Relaxed structures: BaTe

In BaTe, a fraction x of the Ba atoms was replaced by Mg. Every composition used one cell of 8 atoms with 4 of these sites, and the atoms and the lattice relaxed.

BaTe (Fm-3m), relaxed in SCAN+rVV10 (VASP):
{"group": "Fm-3m", "cell": {"a": 7.027}, "sites": [["Ba", "4a", 0, 0, 0], ["Te", "4b", 0, 0, 0.5]]}

BaTe (Fm-3m), relaxed in WC (SIESTA):
{"group": "Fm-3m", "cell": {"a": 6.941}, "sites": [["Ba", "4a", 0, 0, 0], ["Te", "4b", 0, 0, 0.5]]}

Ba3MgTe4 (Pm-3m), unstable to distortion according to a learned potential, relaxed in LDA (GPAW):
{"group": "Pm-3m", "cell": {"a": 6.719}, "sites": [["Ba", "3c", 0, 0.5, 0.5], ["Mg", "1a", 0, 0, 0], ["Te", "1b", 0.5, 0.5, 0.5], ["Te", "3d", 0, 0, 0.5]]}

Ba3MgTe4 (Pm-3m), unstable to distortion according to a learned potential, relaxed in SCAN+rVV10 (VASP):
{"group": "Pm-3m", "cell": {"a": 6.849}, "sites": [["Ba", "3c", 0, 0.5, 0.5], ["Mg", "1a", 0, 0, 0], ["Te", "1b", 0.5, 0.5, 0.5], ["Te", "3d", 0, 0, 0.5]]}

Ba3MgTe4 (Pm-3m), unstable to distortion according to a learned potential, relaxed in HSE06 (VASP):
{"group": "Pm-3m", "cell": {"a": 6.855}, "sites": [["Ba", "3c", 0, 0.5, 0.5], ["Mg", "1a", 0, 0, 0], ["Te", "1b", 0.5, 0.5, 0.5], ["Te", "3d", 0, 0, 0.5]]}

Ba3MgTe4 (Pm-3m), unstable to distortion according to a learned potential, relaxed in WC (SIESTA):
{"group": "Pm-3m", "cell": {"a": 6.785}, "sites": [["Ba", "3c", 0, 0.5, 0.5], ["Mg", "1a", 0, 0, 0], ["Te", "1b", 0.5, 0.5, 0.5], ["Te", "3d", 0, 0, 0.5]]}

BaMgTe2 (P4/mmm), relaxed in SCAN+rVV10 (VASP):
{"group": "P4/mmm", "cell": {"a": 4.682, "c": 6.621}, "sites": [["Ba", "1d", 0.5, 0.5, 0.5], ["Mg", "1a", 0, 0, 0], ["Te", "1b", 0, 0, 0.5], ["Te", "1c", 0.5, 0.5, 0]]}

BaMgTe2 (P4/mmm), relaxed in WC (SIESTA):
{"group": "P4/mmm", "cell": {"a": 4.654, "c": 6.589}, "sites": [["Ba", "1d", 0.5, 0.5, 0.5], ["Mg", "1a", 0, 0, 0], ["Te", "1b", 0, 0, 0.5], ["Te", "1c", 0.5, 0.5, 0]]}

BaMg3Te4 (Pm-3m), unstable to distortion according to a learned potential, relaxed in LDA (GPAW):
{"group": "Pm-3m", "cell": {"a": 6.234}, "sites": [["Ba", "1b", 0.5, 0.5, 0.5], ["Mg", "3d", 0, 0, 0.5], ["Te", "1a", 0, 0, 0], ["Te", "3c", 0, 0.5, 0.5]]}

BaMg3Te4 (Pm-3m), unstable to distortion according to a learned potential, relaxed in SCAN+rVV10 (VASP):
{"group": "Pm-3m", "cell": {"a": 6.329}, "sites": [["Ba", "1b", 0.5, 0.5, 0.5], ["Mg", "3d", 0, 0, 0.5], ["Te", "1a", 0, 0, 0], ["Te", "3c", 0, 0.5, 0.5]]}

BaMg3Te4 (Pm-3m), unstable to distortion according to a learned potential, relaxed in HSE06 (VASP):
{"group": "Pm-3m", "cell": {"a": 6.326}, "sites": [["Ba", "1b", 0.5, 0.5, 0.5], ["Mg", "3d", 0, 0, 0.5], ["Te", "1a", 0, 0, 0], ["Te", "3c", 0, 0.5, 0.5]]}

BaMg3Te4 (Pm-3m), unstable to distortion according to a learned potential, relaxed in WC (SIESTA):
{"group": "Pm-3m", "cell": {"a": 6.32}, "sites": [["Ba", "1b", 0.5, 0.5, 0.5], ["Mg", "3d", 0, 0, 0.5], ["Te", "1a", 0, 0, 0], ["Te", "3c", 0, 0.5, 0.5]]}

MgTe (Fm-3m), relaxed in SCAN+rVV10 (VASP):
{"group": "Fm-3m", "cell": {"a": 5.924}, "sites": [["Mg", "4a", 0, 0, 0], ["Te", "4b", 0, 0, 0.5]]}

MgTe (Fm-3m), relaxed in WC (SIESTA):
{"group": "Fm-3m", "cell": {"a": 5.95}, "sites": [["Mg", "4a", 0, 0, 0], ["Te", "4b", 0, 0, 0.5]]}
